Cubic Mg6MnO8 from first principles

Mg6MnO8 was modelled from Ni6MnO8 (Fm-3m) by replacing Ni by Mg.

How was it computed?
We optimised the atoms and lattice with plane-wave PBE in Quantum ESPRESSO, keeping the symmetry. We then ran PBEsol (VASP) on the result. For comparison we relaxed it with the machine-learned potential MACE-MPA-0.

Computing times, on virtual CPUs of a shared server
Method | k-points | One run
PBE (Quantum ESPRESSO) | 6×6×6 | 2.9 min on 8 CPUs
PBEsol (VASP) | 6×6×6 | not given
MACE-MPA-0 | n/a | under 1 s on 1 CPU
One run is the wall time to compute the 15-atom cell from scratch, at fixed geometry with those k-points, plus any analysis of its bands, orbitals and charges, which differs between methods.

The formation energy's elemental references include antiferromagnetic fcc Mn. The spins were started parallel, and another order may lie lower.

What does the calculation predict?
Property | Method and value
Band gap (eV) | PBE gives 2.38, PBEsol gives 2.25
Formation energy (eV/atom) | PBE gives −2.536
Spin moment per atom (μB) | PBE gives 0.20, PBEsol gives 0.20
Volume per atom (Å³) | PBE gives 10.08, MACE-MPA-0 gives 10.26
Bulk modulus (GPa) | MACE-MPA-0 gives 135
Harmonic-mean electron mass (m_e) | PBEsol gives 3.120

In PBE the valence edge is mainly Mn d and O p; the conduction edge is mainly Mn d.

What has been measured?
The measured lattice constant a is 8.3818 Å (quoted by Kuganathan et al., 2019), while PBE gives 8.457 Å. The measured volume per atom is 9.81 Å³ (quoted by Kuganathan et al., 2019), while PBE gives 10.08 Å³.

What is known of its stability?
At 0 K, MACE-MPA-0 finds no imaginary vibration at the zone centre.

Where are the atoms?
Cubic, Fm-3m (No. 225), with a = 8.457 Å
O 24e (0, 0, 0.228), 8c (1/4, 1/4, 1/4)
Mn 4a (0, 0, 0)
Mg 24d (0, 1/4, 1/4)

Mg has 6 O at 2.11 to 2.12 Å; Mn has 6 O at 1.93 Å.